Relaxed structures: Hf2ZrSnS8

The Zr and Hf atoms of Hf2ZrSnS8 were arranged in different patterns on the sites that they share. All patterns used one cell of 24 atoms with 6 of these sites, and the atoms and the lattice relaxed.

Hf2ZrSnS8 (P2), relaxed in r2SCAN+D3(BJ) (VASP):
{"group": "P2", "cell": {"a": 5.9, "b": 7.305, "c": 6.314, "beta": 90.08}, "sites": [["Hf", "1c", 0.5, 0.9991, 0], ["Hf", "1d", 0.5, 0.7516, 0.5], ["S", "2e", 0.2541, 0.2471, 0.8351], ["S", "2e", 0.2546, 0.5029, 0.3338], ["S", "2e", 0.255, 0.7524, 0.8307], ["S", "2e", 0.2566, 0.9977, 0.3314], ["Sn", "1c", 0.5, 0.5006, 0], ["Zr", "1d", 0.5, 0.2488, 0.5]]}

Hf2ZrSnS8 (P2), relaxed in rev-vdW-DF2 (VASP):
{"group": "P2", "cell": {"a": 5.862, "b": 7.308, "c": 6.312, "beta": 90.11}, "sites": [["Hf", "1a", 0, 0.9995, 0], ["Hf", "1b", 0, 0.7517, 0.5], ["S", "2e", 0.2481, 0.9981, 0.6688], ["S", "2e", 0.2504, 0.7542, 0.1703], ["S", "2e", 0.2507, 0.5026, 0.6636], ["S", "2e", 0.2512, 0.2453, 0.1666], ["Sn", "1a", 0, 0.5005, 0], ["Zr", "1b", 0, 0.248, 0.5]]}

Hf2ZrSnS8 (P2/m), relaxed in r2SCAN+D3(BJ) (VASP):
{"group": "P2/m", "cell": {"a": 5.903, "b": 7.302, "c": 6.318, "beta": 90.11}, "sites": [["Hf", "2k", 0, 0.2487, 0.5], ["S", "2m", 0.2435, 0, 0.3372], ["S", "2n", 0.2431, 0.5, 0.3348], ["S", "4o", 0.246, 0.2498, 0.8298], ["Sn", "1b", 0, 0.5, 0], ["Zr", "1a", 0, 0, 0]]}

Hf2ZrSnS8 (P2/m), relaxed in rev-vdW-DF2 (VASP):
{"group": "P2/m", "cell": {"a": 5.865, "b": 7.303, "c": 6.318, "beta": 90.13}, "sites": [["Hf", "2k", 0, 0.2481, 0.5], ["S", "2m", 0.2482, 0, 0.3364], ["S", "2n", 0.2485, 0.5, 0.3371], ["S", "4o", 0.2512, 0.2475, 0.829], ["Sn", "1b", 0, 0.5, 0], ["Zr", "1a", 0, 0, 0]]}

Hf2ZrSnS8 (C2/m), relaxed in r2SCAN+D3(BJ) (VASP):
{"group": "C2/m", "cell": {"a": 11.799, "b": 14.609, "c": 8.634, "beta": 133.01}, "sites": [["Hf", "4e", 0.25, 0.25, 0], ["Hf", "4h", 0, 0.1256, 0.5], ["S", "4i", 0.039, 0.5, 0.3315], ["S", "4i", 0.0402, 0, 0.3361], ["S", "8j", 0.0374, 0.2485, 0.3313], ["S", "8j", 0.2096, 0.1262, 0.1651], ["S", "8j", 0.2121, 0.3736, 0.1691], ["Sn", "4i", 0.2492, 0, 0.9982], ["Zr", "4h", 0, 0.3741, 0.5]]}

Hf2ZrSnS8 (C2/m), relaxed in rev-vdW-DF2 (VASP):
{"group": "C2/m", "cell": {"a": 11.723, "b": 14.615, "c": 8.605, "beta": 132.82}, "sites": [["Hf", "4e", 0.25, 0.25, 0], ["Hf", "4h", 0, 0.1259, 0.5], ["S", "4i", 0.0431, 0.5, 0.3346], ["S", "4i", 0.044, 0, 0.3383], ["S", "8j", 0.0397, 0.2487, 0.3312], ["S", "8j", 0.2078, 0.1272, 0.1669], ["S", "8j", 0.2099, 0.3728, 0.1701], ["Sn", "4i", 0.2493, 0, 0.9986], ["Zr", "4h", 0, 0.3741, 0.5]]}

Hf2ZrSnS8 (P1), relaxed in r2SCAN+D3(BJ) (VASP):
24
Lattice="-5.902 0.0003 -6.3162 5.9007 0.0006 -6.3151 5.9011 -7.3034 0.001" pbc="T T T"
S 1.453 -1.822 -11.55
S 4.456 -3.632 -10.526
S -1.44 -0.019 -10.515
Zr 5.905 -5.484 -9.468
Hf 0.002 -1.82 -9.469
S 1.437 -3.656 -8.434
S 1.437 -0.02 -8.404
S 4.45 -5.5 -7.353
S -1.447 -1.803 -7.38
S 4.449 -1.829 -7.394
Sn 5.901 -3.652 -6.309
Sn -0.003 -3.646 -6.321
Hf -0.003 -0.003 -6.313
S 1.46 -5.481 -5.262
S 7.343 -5.496 -5.252
S 1.442 -1.809 -5.252
S 4.467 -7.301 -4.208
S 4.462 -3.65 -4.196
Hf 5.897 -5.489 -3.162
Hf -0.004 -1.81 -3.163
S 7.337 -7.301 -2.133
S 1.445 -3.625 -2.104
S 4.449 -5.477 -1.077
Zr 0.003 -0.003 -0.002

Hf2ZrSnS8 (P1), relaxed in rev-vdW-DF2 (VASP):
24
Lattice="-5.8638 0.0007 -6.3152 5.8626 0 -6.3142 5.8636 -7.3058 0.0009" pbc="T T T"
S 1.475 -1.807 -11.544
S 4.396 -3.636 -10.508
S -1.457 -0.016 -10.518
Zr 5.867 -5.49 -9.468
Hf 0.002 -1.816 -9.469
S 1.459 -3.657 -8.446
S 1.455 -0.016 -8.402
S 4.39 -5.516 -7.364
S -1.469 -1.791 -7.387
S 4.389 -1.812 -7.398
Sn 5.862 -3.654 -6.31
Sn -0.002 -3.647 -6.319
Zr -5.859 -0.002 -6.315
Hf -0.004 -0.002 -6.314
S 1.482 -5.499 -5.251
S 7.327 -5.51 -5.245
S 1.464 -1.797 -5.244
S 4.41 -7.303 -4.21
S 4.403 -3.652 -4.182
Hf 5.86 -5.496 -3.159
Hf -0.004 -1.809 -3.16
S 7.318 -7.303 -2.128
S 1.467 -3.629 -2.121
S 4.391 -5.496 -1.081
